Crystal record: ScGaGeSiO7 (P1)

ScGaGeSiO7 was modelled from Sc2GeSiO7 (Cm; itself made from In2Si2O7 by substitution) by replacing 50% of the Sc by Ga in an ordered pattern.

Our DFT code relaxed the cell in r2SCAN, with our DFT code's soft PAW datasets, plane waves to 500 eV, Gaussian smearing of 0.02 eV. That geometry also served for the hybrid HSE06 (VASP). A copy was also relaxed with PBEsol (our DFT code).

Computing times, on virtual CPUs of a shared Intel Xeon (Granite Rapids) server
Method | k-points | One run
r2SCAN (our DFT code) | 5×5×5 | 2.8 min on 1 CPU
PBEsol (our DFT code) | 5×5×5 | 2.2 min on 1 CPU
rSCAN (VASP) | 5×5×5 | not given
HSE06 (VASP) | 3×3×3 | not given
One run is the wall time to compute the 11-atom cell from scratch, at fixed geometry with those k-points, plus any analysis of its bands, orbitals and charges, which differs between methods.

data_ScGaGeSiO7
_symmetry_space_group_name_H-M 'P1'
_symmetry_Int_Tables_number 1
_cell_length_a 4.803
_cell_length_b 5.181
_cell_length_c 5.306
_cell_angle_alpha 106.96
_cell_angle_beta 96.14
_cell_angle_gamma 97.2
loop_
_atom_site_label
_atom_site_fract_x
_atom_site_fract_y
_atom_site_fract_z
O1 0.2198 0.3728 0.0523
O2 0.7913 0.9606 0.6009
O3 0.8 0.5612 0.908
O4 0.2074 0.0947 0.4031
O5 0.5429 0.9731 0.0512
O6 0.6859 0.4402 0.4092
O7 0.236 0.6172 0.6094
Si1 0.4097 0.2227 0.2226
Ga1 0.0187 0.3143 0.6976
Sc1 0.9914 0.6984 0.3003
Ge1 0.5967 0.7449 0.7455

Band gap (eV): r2SCAN gives 4.65, HSE06 gives 5.84, PBEsol gives 3.86
Formation energy (eV/atom): r2SCAN gives −2.651, PBEsol gives −2.495
Volume per atom (Å³): r2SCAN gives 11.26, PBEsol gives 11.30
Mean static permittivity: PBEsol gives 11.3

In r2SCAN the gap is nearly direct; the valence edge is mainly O p.

At 0 K, PBEsol finds no imaginary vibration at the zone centre.